Crystal record: Pd3Zn3Al2 (Pmm2)

This crystal was modelled from Pd3Zn3Sn2 (Pmm2; itself made from Cu3Sn by substitution) by replacing Sn by Al.

Structure relaxed by PBE in the program GPAW. Relaxed separately: the machine-learned potential PET-OMat-S.

Computing times, on virtual CPUs of a shared server
Method | k-points | One run
PBE (GPAW) | 9×6×7 | 2.3 min on 6 CPUs
revTPSS (VASP) | 9×6×7 | not given
PET-OMat-S | n/a | under 1 s on 1 CPU
One run is the wall time to compute the 8-atom cell from scratch, at fixed geometry with those k-points, plus any analysis of its bands, orbitals and charges, which differs between methods.

The density of states is a broadened average over interpolated bands, and can be 20% or more from the value at the Fermi level itself.

The crystal is orthorhombic (Pmm2). Its primitive cell in POSCAR format:
Pd3Zn3Al2
1.0
4.2383 0 0
0 5.6742 0
0 0 4.9096
Zn Pd Al
3 3 2
Direct
0 0.7535 0.1624
0 0.2465 0.1624
0 0.5 0.6696
0.5 0 0.3385
0.5 0.7468 0.8321
0.5 0.2532 0.8321
0.5 0.5 0.3331
0 0 0.67

Method | Formation energy (eV/atom) | Volume per atom (Å³) | Bulk modulus (GPa) | Density of states at E_F (states/eV per atom)
PBE | −0.491 | 14.76 | n/a | 0.30
PET-OMat-S | −0.496 | 14.79 | 120 | n/a

It has no band gap in PBE.

At 0 K, PET-OMat-S finds no imaginary vibration in a supercell of 64 atoms.